Relaxed structures: Co4PtAl5

Biaxial strain was applied to Co4PtAl5 in the (001) plane. Positive strain is tensile. Indices refer to the conventional cell of the ordered crystal (P4/mmm). The atoms and the rest of the lattice relaxed, so that the only stress is the imposed one.

Co4PtAl5 (P4/mmm), relaxed in r2SCAN (VASP):
{"group": "P4/mmm", "cell": {"a": 2.805, "c": 15.099}, "sites": [["Al", "1d", 0.5, 0.5, 0.5], ["Al", "2h", 0.5, 0.5, 0.1194], ["Al", "2h", 0.5, 0.5, 0.3107], ["Co", "2g", 0, 0, 0.2157], ["Co", "2g", 0, 0, 0.4059], ["Pt", "1a", 0, 0, 0]]}

Co4PtAl5 (P4/mmm), relaxed in SG4 (VASP):
{"group": "P4/mmm", "cell": {"a": 2.803, "c": 15.116}, "sites": [["Al", "1d", 0.5, 0.5, 0.5], ["Al", "2h", 0.5, 0.5, 0.1189], ["Al", "2h", 0.5, 0.5, 0.3104], ["Co", "2g", 0, 0, 0.2149], ["Co", "2g", 0, 0, 0.4057], ["Pt", "1a", 0, 0, 0]]}

Co4PtAl5 (P4/mmm), -1.6% biaxial strain in the (001) plane, relaxed in r2SCAN (VASP):
{"group": "P4/mmm", "cell": {"a": 2.759, "c": 15.346}, "sites": [["Al", "1d", 0.5, 0.5, 0.5], ["Al", "2h", 0.5, 0.5, 0.12], ["Al", "2h", 0.5, 0.5, 0.3112], ["Co", "2g", 0, 0, 0.2163], ["Co", "2g", 0, 0, 0.4062], ["Pt", "1a", 0, 0, 0]]}

Co4PtAl5 (P4/mmm), -1.6% biaxial strain in the (001) plane, relaxed in PBEsol (VASP):
{"group": "P4/mmm", "cell": {"a": 2.757, "c": 15.39}, "sites": [["Al", "1d", 0.5, 0.5, 0.5], ["Al", "2h", 0.5, 0.5, 0.1196], ["Al", "2h", 0.5, 0.5, 0.3109], ["Co", "2g", 0, 0, 0.2155], ["Co", "2g", 0, 0, 0.406], ["Pt", "1a", 0, 0, 0]]}

Co4PtAl5 (P4/mmm), -1.6% biaxial strain in the (001) plane, relaxed in SG4 (VASP):
{"group": "P4/mmm", "cell": {"a": 2.758, "c": 15.39}, "sites": [["Al", "1d", 0.5, 0.5, 0.5], ["Al", "2h", 0.5, 0.5, 0.1193], ["Al", "2h", 0.5, 0.5, 0.3108], ["Co", "2g", 0, 0, 0.2154], ["Co", "2g", 0, 0, 0.4059], ["Pt", "1a", 0, 0, 0]]}

Co4PtAl5 (P4/mmm), -0.8% biaxial strain in the (001) plane, relaxed in r2SCAN (VASP):
{"group": "P4/mmm", "cell": {"a": 2.782, "c": 15.221}, "sites": [["Al", "1d", 0.5, 0.5, 0.5], ["Al", "2h", 0.5, 0.5, 0.1198], ["Al", "2h", 0.5, 0.5, 0.311], ["Co", "2g", 0, 0, 0.216], ["Co", "2g", 0, 0, 0.4061], ["Pt", "1a", 0, 0, 0]]}

Co4PtAl5 (P4/mmm), -0.8% biaxial strain in the (001) plane, relaxed in PBEsol (VASP):
{"group": "P4/mmm", "cell": {"a": 2.779, "c": 15.252}, "sites": [["Al", "1d", 0.5, 0.5, 0.5], ["Al", "2h", 0.5, 0.5, 0.1195], ["Al", "2h", 0.5, 0.5, 0.3107], ["Co", "2g", 0, 0, 0.2154], ["Co", "2g", 0, 0, 0.4059], ["Pt", "1a", 0, 0, 0]]}

Co4PtAl5 (P4/mmm), -0.8% biaxial strain in the (001) plane, relaxed in SG4 (VASP):
{"group": "P4/mmm", "cell": {"a": 2.781, "c": 15.251}, "sites": [["Al", "1d", 0.5, 0.5, 0.5], ["Al", "2h", 0.5, 0.5, 0.1192], ["Al", "2h", 0.5, 0.5, 0.3106], ["Co", "2g", 0, 0, 0.2152], ["Co", "2g", 0, 0, 0.4058], ["Pt", "1a", 0, 0, 0]]}

Co4PtAl5 (P4/mmm), +0.8% biaxial strain in the (001) plane, relaxed in r2SCAN (VASP):
{"group": "P4/mmm", "cell": {"a": 2.827, "c": 14.975}, "sites": [["Al", "1d", 0.5, 0.5, 0.5], ["Al", "2h", 0.5, 0.5, 0.1189], ["Al", "2h", 0.5, 0.5, 0.3103], ["Co", "2g", 0, 0, 0.2151], ["Co", "2g", 0, 0, 0.4057], ["Pt", "1a", 0, 0, 0]]}

Co4PtAl5 (P4/mmm), +0.8% biaxial strain in the (001) plane, relaxed in PBEsol (VASP):
{"group": "P4/mmm", "cell": {"a": 2.824, "c": 14.983}, "sites": [["Al", "1d", 0.5, 0.5, 0.5], ["Al", "2h", 0.5, 0.5, 0.1188], ["Al", "2h", 0.5, 0.5, 0.3102], ["Co", "2g", 0, 0, 0.2147], ["Co", "2g", 0, 0, 0.4056], ["Pt", "1a", 0, 0, 0]]}

Co4PtAl5 (P4/mmm), +0.8% biaxial strain in the (001) plane, relaxed in SG4 (VASP):
{"group": "P4/mmm", "cell": {"a": 2.825, "c": 14.981}, "sites": [["Al", "1d", 0.5, 0.5, 0.5], ["Al", "2h", 0.5, 0.5, 0.1185], ["Al", "2h", 0.5, 0.5, 0.31], ["Co", "2g", 0, 0, 0.2145], ["Co", "2g", 0, 0, 0.4055], ["Pt", "1a", 0, 0, 0]]}

Co4PtAl5 (P4/mmm), +1.6% biaxial strain in the (001) plane, relaxed in r2SCAN (VASP):
{"group": "P4/mmm", "cell": {"a": 2.849, "c": 14.847}, "sites": [["Al", "1d", 0.5, 0.5, 0.5], ["Al", "2h", 0.5, 0.5, 0.1182], ["Al", "2h", 0.5, 0.5, 0.3098], ["Co", "2g", 0, 0, 0.2144], ["Co", "2g", 0, 0, 0.4054], ["Pt", "1a", 0, 0, 0]]}

Co4PtAl5 (P4/mmm), +1.6% biaxial strain in the (001) plane, relaxed in PBEsol (VASP):
{"group": "P4/mmm", "cell": {"a": 2.847, "c": 14.849}, "sites": [["Al", "1d", 0.5, 0.5, 0.5], ["Al", "2h", 0.5, 0.5, 0.1183], ["Al", "2h", 0.5, 0.5, 0.3097], ["Co", "2g", 0, 0, 0.214], ["Co", "2g", 0, 0, 0.4053], ["Pt", "1a", 0, 0, 0]]}

Co4PtAl5 (P4/mmm), +1.6% biaxial strain in the (001) plane, relaxed in SG4 (VASP):
{"group": "P4/mmm", "cell": {"a": 2.848, "c": 14.846}, "sites": [["Al", "1d", 0.5, 0.5, 0.5], ["Al", "2h", 0.5, 0.5, 0.118], ["Al", "2h", 0.5, 0.5, 0.3095], ["Co", "2g", 0, 0, 0.2138], ["Co", "2g", 0, 0, 0.4053], ["Pt", "1a", 0, 0, 0]]}

Co4PtAl5 (P4/mmm), +1.6% biaxial strain in the (001) plane, other dimensions held, relaxed in r2SCAN (VASP):
{"group": "P4/mmm", "cell": {"a": 2.849, "c": 15.099}, "sites": [["Al", "1d", 0.5, 0.5, 0.5], ["Al", "2h", 0.5, 0.5, 0.1188], ["Al", "2h", 0.5, 0.5, 0.3103], ["Co", "2g", 0, 0, 0.2151], ["Co", "2g", 0, 0, 0.4058], ["Pt", "1a", 0, 0, 0]]}

Co4PtAl5 (P4/mmm), +1.6% biaxial strain in the (001) plane, other dimensions held, relaxed in PBEsol (VASP):
{"group": "P4/mmm", "cell": {"a": 2.847, "c": 15.116}, "sites": [["Al", "1d", 0.5, 0.5, 0.5], ["Al", "2h", 0.5, 0.5, 0.1187], ["Al", "2h", 0.5, 0.5, 0.3102], ["Co", "2g", 0, 0, 0.2147], ["Co", "2g", 0, 0, 0.4056], ["Pt", "1a", 0, 0, 0]]}

Co4PtAl5 (P4/mmm), +1.6% biaxial strain in the (001) plane, other dimensions held, relaxed in SG4 (VASP):
{"group": "P4/mmm", "cell": {"a": 2.848, "c": 15.114}, "sites": [["Al", "1d", 0.5, 0.5, 0.5], ["Al", "2h", 0.5, 0.5, 0.1184], ["Al", "2h", 0.5, 0.5, 0.31], ["Co", "2g", 0, 0, 0.2145], ["Co", "2g", 0, 0, 0.4055], ["Pt", "1a", 0, 0, 0]]}
